Monoclinic Co2IrPtNi4Si8 from first principles

This crystal was derived from CoPtNi2Si4 (P21/m; itself made from NiSi by substitution) by replacing 50% of the Pt by Ir in an ordered pattern.

How was it computed?
VASP relaxed the cell in PBE, with PBE PAW potentials (Si, Co, Ni, Ir, Pt), a 450 eV cutoff, Gaussian smearing of 0.1 eV. A copy was also relaxed with the machine-learned potential PET-OMat-S.

Computing times, on virtual CPUs of a shared server
Method | k-points | One run
PBE (VASP) | 6×9×3 | 2.3 min on 8 CPUs
r2SCAN (VASP) | 6×9×3 | 6.3 min on 12 CPUs
PET-OMat-S | n/a | under 1 s on 1 CPU
One run is the wall time to compute the 16-atom cell from scratch, at fixed geometry with those k-points, plus any analysis of its bands, orbitals and charges, which differs between methods.

The density of states is a broadened average over interpolated bands, and can be 20% or more from the value at the Fermi level itself. The properties listed below are for a state with no moment on Co or Ni.

What does the calculation predict?
Property | PBE | PET-OMat-S
Formation energy (eV/atom) | −0.562 | −0.542
Volume per atom (Å³) | 12.85 | 12.84
Bulk modulus (GPa) | n/a | 176
Density of states within 0.4 eV of E_F (states/eV per atom) | 0.32 | n/a

It has no band gap in PBE, and the states at the Fermi level are mainly Ni d and Co d. The tight-binding model GFN1-xTB disagrees on the volume per atom, giving 13.88 Å³.

What is known of its stability?
At 0 K, PET-OMat-S finds it unstable, with imaginary vibration in a supercell of 64 atoms (down to 76i cm⁻¹).

Where are the atoms?
Monoclinic, Pm (No. 6), with a = 5.241 Å, b = 3.340 Å, c = 11.745 Å, β = 90.0°
Si 1b (0.806, 1/2, 0.3030), 1a (0.176, 0, 0.2224), 1b (0.330, 1/2, 0.4623), 1a (0.694, 0, 0.0388), 1b (0.832, 1/2, 0.7762), 1a (0.192, 0, 0.6937), 1b (0.303, 1/2, 0.9652), 1a (0.670, 0, 0.5374)
Co 1a (0.502, 0, 0.3530), 1b (0.499, 1/2, 0.6485)
Ni 1a (0.006, 0, 0.4076), 1b (0.991, 1/2, 0.1033), 1a (0.005, 0, 0.8994), 1b (0.994, 1/2, 0.5901)
Ir 1b (0.493, 1/2, 0.1560)
Pt 1a (0.505, 0, 0.8429)